Ca2Co3NiSi4 (C222)

This crystal was derived from YbNi2Si2 (I4/mmm) by replacing 75% of the Ni by Co in an ordered pattern, then replacing Yb by Ca.

Method
PBEsol: plane-wave DFT (our DFT code), gave the structure
HSE06: hybrid DFT (our DFT code), at the PBEsol geometry
PET-OMat-S: machine-learned potential, relaxed for itself
r2SCAN: meta-GGA DFT (VASP), at the PBEsol geometry

Computing times, on virtual CPUs of a shared AMD EPYC server
Method | k-points | One run
PBEsol (our DFT code) | 6×7×7 | 35 s on 1 CPU
r2SCAN (VASP) | 6×7×7 | not given
HSE06 (our DFT code) | 6×7×7 | 5.9 min on 6 CPUs
PET-OMat-S | n/a | under 1 s on 1 CPU
One run is the wall time to compute the 10-atom cell from scratch, at fixed geometry with those k-points, plus any analysis of its bands, orbitals and charges, which differs between methods.

The properties listed below are for a state with no moment on Co or Ni. HSE06 tends to make a metal's bands too wide and its moments too large, so a GGA is often nearer to measurement. The density of states is a broadened average over interpolated bands, and can be 20% or more from the value at the Fermi level itself.

Structure
data_Ca2Co3NiSi4
_symmetry_space_group_name_H-M 'C222'
_symmetry_Int_Tables_number 21
_cell_length_a 5.446
_cell_length_b 9.816
_cell_length_c 5.448
_cell_angle_alpha 90
_cell_angle_beta 90
_cell_angle_gamma 90
loop_
_atom_site_label
_atom_site_fract_x
_atom_site_fract_y
_atom_site_fract_z
Si1 0.247 0.12 0.2467
Co1 0 0.5 0
Co2 0 0 0.5
Co3 0 0 0
Ni1 0 0.5 0.5
Ca1 0.25 0.25 0.7482

Properties
Property | Method and value
Formation energy (eV/atom) | PBEsol gives −0.676, PET-OMat-S gives −0.619
Volume per atom (Å³) | PBEsol gives 14.56, PET-OMat-S gives 15.06
Bulk modulus (GPa) | PET-OMat-S gives 108
Density of states at E_F (states/eV per atom) | PBEsol gives 0.55, HSE06 gives 0.29, r2SCAN gives 0.49

It has no band gap in PBEsol, and the states at the Fermi level are mainly Co d. It has none in HSE06 either.

Stability
At 0 K, PET-OMat-S finds no imaginary vibration in a supercell of 80 atoms.